Pt2Ni3Cu5 (P-6m2)

The starting structure is that of NiCu (P-6m2), with 2/5 of the Ni replaced by Pt in one ordered arrangement.

Method
The geometry is from PBEsol (our DFT code, 420 eV cutoff) under symmetry constraints. Single-point runs followed with r2SCAN (VASP). Values from the machine-learned potential SevenNet-0 and the hybrid HISS (our DFT code) follow a separate relaxation.

Computing times, on virtual CPUs of a shared AMD EPYC server
Method | k-points | One run
PBEsol (our DFT code) | 15×15×2 | 82 s on 1 CPU
r2SCAN (VASP) | 15×15×2 | not given
HISS (our DFT code) | 14×14×2 | 54 s on 12 CPUs
HSE06 (our DFT code) | 14×14×2 | 54 s on 12 CPUs
SevenNet-0 | n/a | under 1 s on 1 CPU
One run is the wall time to compute the 10-atom cell from scratch, at fixed geometry with those k-points, plus any analysis of its bands, orbitals and charges, which differs between methods.

The properties listed below are for a state with no moment on Ni. HISS tends to make a metal's bands too wide and its moments too large, so a GGA is often nearer to measurement. HISS is a doubly range-separated hybrid on PBE, with exact exchange only at middle range. The density of states is a broadened average over interpolated bands, and can be 20% or more from the value at the Fermi level itself.

Structure
The crystal is hexagonal (P-6m2). Its primitive cell in JSON:
{"lattice_angstrom": [[2.5911, 0.0, 0.0], [-1.2956, 2.244, 0.0], [0.0, 0.0, 20.7402]], "species": ["Ni", "Ni", "Ni", "Cu", "Cu", "Cu", "Cu", "Cu", "Pt", "Pt"], "fractional": [[0.6667, 0.3333, 0.691], [0.6667, 0.3333, 0.309], [0.6667, 0.3333, 0.5], [0.0, 0.0, 0.7861], [0.0, 0.0, 0.0], [0.0, 0.0, 0.2139], [0.0, 0.0, 0.4045], [0.0, 0.0, 0.5955], [0.6667, 0.3333, 0.8935], [0.6667, 0.3333, 0.1065]]}

Properties
Property | Method and value
Formation energy (eV/atom) | PBEsol gives 0.021, SevenNet-0 gives −0.005
Bulk modulus (GPa) | PBEsol gives 208, SevenNet-0 gives 176
Density of states within 0.4 eV of E_F (states/eV per atom) | PBEsol gives 1.02, r2SCAN gives 0.90, HISS gives 0.39
Shear modulus (GPa) | PBEsol gives 79, SevenNet-0 gives 43

Stability
At 0 K, PBEsol finds no imaginary vibration at the zone centre. In PBEsol it is unstable against its elements.